Relaxed structures: Cd2Hg3STe4

In Cd2Hg3STe4, every Hg atom was replaced by Be or Mg. Each began in the structure of Cd2Hg3STe4, and the atoms and the lattice relaxed within its symmetry.

Cd2Hg3STe4 (R3m), relaxed in PBEsol (our DFT code):
{"group": "R3m", "cell": {"a": 4.51, "c": 55.124}, "sites": [["Cd", "3a", 0, 0, 0.1949], ["Cd", "3a", 0, 0, 0.8052], ["Hg", "3a", 0, 0, 0.4024], ["Hg", "3a", 0, 0, 0.5973], ["Hg", "3a", 0, 0, 0.9999], ["S", "3a", 0, 0, 0.1491], ["Te", "3a", 0, 0, 0.3517], ["Te", "3a", 0, 0, 0.5464], ["Te", "3a", 0, 0, 0.7541], ["Te", "3a", 0, 0, 0.9491]]}

Cd2Hg3STe4 (R3m), relaxed in optPBE-vdW (VASP):
{"group": "R3m", "cell": {"a": 4.623, "c": 56.601}, "sites": [["Cd", "3a", 0, 0, 0.1948], ["Cd", "3a", 0, 0, 0.8051], ["Hg", "3a", 0, 0, 0.0002], ["Hg", "3a", 0, 0, 0.403], ["Hg", "3a", 0, 0, 0.5975], ["S", "3a", 0, 0, 0.8507], ["Te", "3a", 0, 0, 0.051], ["Te", "3a", 0, 0, 0.2457], ["Te", "3a", 0, 0, 0.4538], ["Te", "3a", 0, 0, 0.6482]]}

Cd2Hg3STe4 (R3m), relaxed in AM05 (SIESTA):
{"group": "R3m", "cell": {"a": 4.535, "c": 55.558}, "sites": [["Cd", "3a", 0, 0, 0.1946], ["Cd", "3a", 0, 0, 0.8052], ["Hg", "3a", 0, 0, 0.4025], ["Hg", "3a", 0, 0, 0.5973], ["Hg", "3a", 0, 0, 0.9999], ["S", "3a", 0, 0, 0.1491], ["Te", "3a", 0, 0, 0.3517], ["Te", "3a", 0, 0, 0.5465], ["Te", "3a", 0, 0, 0.754], ["Te", "3a", 0, 0, 0.9492]]}

Cd2Be3STe4 (R3m), relaxed in PBEsol (our DFT code):
{"group": "R3m", "cell": {"a": 4.098, "c": 51.139}, "sites": [["Be", "3a", 0, 0, 0.0002], ["Be", "3a", 0, 0, 0.396], ["Be", "3a", 0, 0, 0.6046], ["Cd", "3a", 0, 0, 0.198], ["Cd", "3a", 0, 0, 0.7988], ["S", "3a", 0, 0, 0.1495], ["Te", "3a", 0, 0, 0.3485], ["Te", "3a", 0, 0, 0.5575], ["Te", "3a", 0, 0, 0.7441], ["Te", "3a", 0, 0, 0.9528]]}

Cd2Be3STe4 (R3m), relaxed in optPBE-vdW (VASP):
{"group": "R3m", "cell": {"a": 4.172, "c": 52.176}, "sites": [["Be", "3a", 0, 0, 0.0001], ["Be", "3a", 0, 0, 0.3956], ["Be", "3a", 0, 0, 0.6048], ["Cd", "3a", 0, 0, 0.1983], ["Cd", "3a", 0, 0, 0.7985], ["S", "3a", 0, 0, 0.1496], ["Te", "3a", 0, 0, 0.3484], ["Te", "3a", 0, 0, 0.5579], ["Te", "3a", 0, 0, 0.7437], ["Te", "3a", 0, 0, 0.953]]}

Cd2Mg3STe4 (R3m), relaxed in PBEsol (our DFT code):
{"group": "R3m", "cell": {"a": 4.465, "c": 54.935}, "sites": [["Cd", "3a", 0, 0, 0.1956], ["Cd", "3a", 0, 0, 0.805], ["Mg", "3a", 0, 0, 0], ["Mg", "3a", 0, 0, 0.4021], ["Mg", "3a", 0, 0, 0.5979], ["S", "3a", 0, 0, 0.8509], ["Te", "3a", 0, 0, 0.0507], ["Te", "3a", 0, 0, 0.2467], ["Te", "3a", 0, 0, 0.4527], ["Te", "3a", 0, 0, 0.6485]]}

Cd2Mg3STe4 (R3m), relaxed in optPBE-vdW (VASP):
{"group": "R3m", "cell": {"a": 4.544, "c": 55.641}, "sites": [["Cd", "3a", 0, 0, 0.1954], ["Cd", "3a", 0, 0, 0.8039], ["Mg", "3a", 0, 0, 0.0001], ["Mg", "3a", 0, 0, 0.4017], ["Mg", "3a", 0, 0, 0.5987], ["S", "3a", 0, 0, 0.1491], ["Te", "3a", 0, 0, 0.3511], ["Te", "3a", 0, 0, 0.5483], ["Te", "3a", 0, 0, 0.7522], ["Te", "3a", 0, 0, 0.9496]]}

Cd2Mg3STe4 (R3m), relaxed in AM05 (SIESTA):
{"group": "R3m", "cell": {"a": 4.502, "c": 55.365}, "sites": [["Cd", "3a", 0, 0, 0.1954], ["Cd", "3a", 0, 0, 0.8051], ["Mg", "3a", 0, 0, 0], ["Mg", "3a", 0, 0, 0.4021], ["Mg", "3a", 0, 0, 0.5978], ["S", "3a", 0, 0, 0.8508], ["Te", "3a", 0, 0, 0.0507], ["Te", "3a", 0, 0, 0.2466], ["Te", "3a", 0, 0, 0.4528], ["Te", "3a", 0, 0, 0.6485]]}
